Relaxed structures: Ir4Co

In Ir4Co, every Co atom was replaced by Fe or Ni. Each began in the structure of Ir4Co, and the atoms and the lattice relaxed within its symmetry.

Ir4Co (R-3m), spin-polarized, relaxed in r2SCAN:
{"group": "R-3m", "cell": {"a": 2.696, "c": 32.546}, "sites": [["Co", "3a", 0, 0, 0], ["Ir", "6c", 0, 0, 0.2007], ["Ir", "6c", 0, 0, 0.3969]]}

Ir4Co (R-3m), spin-polarized, relaxed in HSE06:
{"group": "R-3m", "cell": {"a": 2.696, "c": 32.793}, "sites": [["Co", "3a", 0, 0, 0], ["Ir", "6c", 0, 0, 0.2002], ["Ir", "6c", 0, 0, 0.3989]]}

Ir4Co (R-3m), spin-polarized, relaxed in HISS:
{"group": "R-3m", "cell": {"a": 2.689, "c": 32.749}, "sites": [["Co", "3a", 0, 0, 0], ["Ir", "6c", 0, 0, 0.2001], ["Ir", "6c", 0, 0, 0.3991]]}

Ir4Fe (R-3m), spin-polarized, relaxed in r2SCAN:
{"group": "R-3m", "cell": {"a": 2.71, "c": 32.712}, "sites": [["Fe", "3a", 0, 0, 0], ["Ir", "6c", 0, 0, 0.2003], ["Ir", "6c", 0, 0, 0.3976]]}

Ir4Fe (R-3m), spin-polarized, relaxed in PBEsol:
{"group": "R-3m", "cell": {"a": 2.689, "c": 32.466}, "sites": [["Fe", "3a", 0, 0, 0], ["Ir", "6c", 0, 0, 0.2007], ["Ir", "6c", 0, 0, 0.3968]]}
